Relaxed structures: CsNdS2

Hydrostatic pressure was applied to CsNdS2. The atoms and the lattice relaxed at each pressure.

CsNdS2 (P63/mmc), spin-polarized, relaxed in SOGGA (VASP):
{"group": "P6_3/mmc", "cell": {"a": 4.139, "c": 15.743}, "sites": [["Cs", "2c", "1/3", "2/3", 0.25], ["Nd", "2a", 0, 0, 0], ["S", "4f", "1/3", "2/3", 0.5924]]}

CsNdS2 (P63/mmc), spin-polarized, relaxed in HSE06 (our DFT code):
{"group": "P6_3/mmc", "cell": {"a": 4.236, "c": 16.035}, "sites": [["Cs", "2c", "1/3", "2/3", 0.25], ["Nd", "2a", 0, 0, 0], ["S", "4f", "1/3", "2/3", 0.5921]]}

CsNdS2 (P63/mmc), at 1 GPa, spin-polarized, relaxed in PBEsol (VASP):
{"group": "P6_3/mmc", "cell": {"a": 4.126, "c": 15.681}, "sites": [["Cs", "2c", "1/3", "2/3", 0.25], ["Nd", "2a", 0, 0, 0], ["S", "4f", "1/3", "2/3", 0.5932]]}

CsNdS2 (P63/mmc), at 1 GPa, spin-polarized, relaxed in SOGGA (VASP):
{"group": "P6_3/mmc", "cell": {"a": 4.106, "c": 15.635}, "sites": [["Cs", "2c", "1/3", "2/3", 0.25], ["Nd", "2a", 0, 0, 0], ["S", "4f", "1/3", "2/3", 0.5932]]}

CsNdS2 (P63/mmc), at 1 GPa, spin-polarized, relaxed in r2SCAN (our DFT code):
{"group": "P6_3/mmc", "cell": {"a": 4.201, "c": 15.948}, "sites": [["Cs", "2c", "1/3", "2/3", 0.25], ["Nd", "2a", 0, 0, 0], ["S", "4f", "1/3", "2/3", 0.593]]}

CsNdS2 (P63/mmc), at 2 GPa, spin-polarized, relaxed in PBEsol (VASP):
{"group": "P6_3/mmc", "cell": {"a": 4.096, "c": 15.586}, "sites": [["Cs", "2c", "1/3", "2/3", 0.25], ["Nd", "2a", 0, 0, 0], ["S", "4f", "1/3", "2/3", 0.5939]]}

CsNdS2 (P63/mmc), at 2 GPa, spin-polarized, relaxed in LDA+U (our DFT code):
{"group": "P6_3/mmc", "cell": {"a": 4.073, "c": 15.479}, "sites": [["Cs", "2c", "1/3", "2/3", 0.25], ["Nd", "2a", 0, 0, 0], ["S", "4f", "1/3", "2/3", 0.5963]]}

CsNdS2 (P63/mmc), at 2 GPa, spin-polarized, relaxed in SOGGA (VASP):
{"group": "P6_3/mmc", "cell": {"a": 4.075, "c": 15.542}, "sites": [["Cs", "2c", "1/3", "2/3", 0.25], ["Nd", "2a", 0, 0, 0], ["S", "4f", "1/3", "2/3", 0.5939]]}

CsNdS2 (P63/mmc), at 2 GPa, spin-polarized, relaxed in r2SCAN (our DFT code):
{"group": "P6_3/mmc", "cell": {"a": 4.171, "c": 15.84}, "sites": [["Cs", "2c", "1/3", "2/3", 0.25], ["Nd", "2a", 0, 0, 0], ["S", "4f", "1/3", "2/3", 0.5937]]}

CsNdS2 (P63/mmc), at 3 GPa, spin-polarized, relaxed in PBEsol (VASP):
{"group": "P6_3/mmc", "cell": {"a": 4.067, "c": 15.503}, "sites": [["Cs", "2c", "1/3", "2/3", 0.25], ["Nd", "2a", 0, 0, 0], ["S", "4f", "1/3", "2/3", 0.5946]]}

CsNdS2 (P63/mmc), at 3 GPa, spin-polarized, relaxed in LDA+U (our DFT code):
{"group": "P6_3/mmc", "cell": {"a": 4.047, "c": 15.405}, "sites": [["Cs", "2c", "1/3", "2/3", 0.25], ["Nd", "2a", 0, 0, 0], ["S", "4f", "1/3", "2/3", 0.597]]}

CsNdS2 (P63/mmc), at 3 GPa, spin-polarized, relaxed in SOGGA (VASP) (doubtful: the run may have ended in a false, metastable or unconverged electronic or spin state):
{"group": "P6_3/mmc", "cell": {"a": 4.038, "c": 15.506}, "sites": [["Cs", "2c", "1/3", "2/3", 0.25], ["Nd", "2a", 0, 0, 0], ["S", "4f", "1/3", "2/3", 0.595]]}

CsNdS2 (P63/mmc), at 3 GPa, spin-polarized, relaxed in r2SCAN (our DFT code):
{"group": "P6_3/mmc", "cell": {"a": 4.143, "c": 15.745}, "sites": [["Cs", "2c", "1/3", "2/3", 0.25], ["Nd", "2a", 0, 0, 0], ["S", "4f", "1/3", "2/3", 0.5944]]}
